Relaxed structures: VOCl

In a sheet of VOCl, every V atom was replaced by Ti, Cr or In. Each began in the structure of VOCl, and the atoms and the in-plane lattice relaxed within its symmetry.

A sheet of InOCl, relaxed in PBEsol:
6
Lattice="0 4.1056 0 -3.5216 0 0 0 0 18.3407" pbc="T T F"
Cl -1.761 2.053 6.369
In 0 2.053 8.174
O 0 0 8.802
O -1.761 2.053 9.539
In -1.761 0 10.167
Cl 0 0 11.972

A sheet of TiOCl, held on the lattice of VOCl, relaxed in PBEsol:
6
Lattice="0 3.8303 0 -3.2737 0 0 0 0 18.1495" pbc="T T F"
Cl -1.637 1.915 6.609
Ti 0 1.915 8.368
O 0 0 8.468
O -1.637 1.915 9.682
Ti -1.637 0 9.782
Cl 0 0 11.541
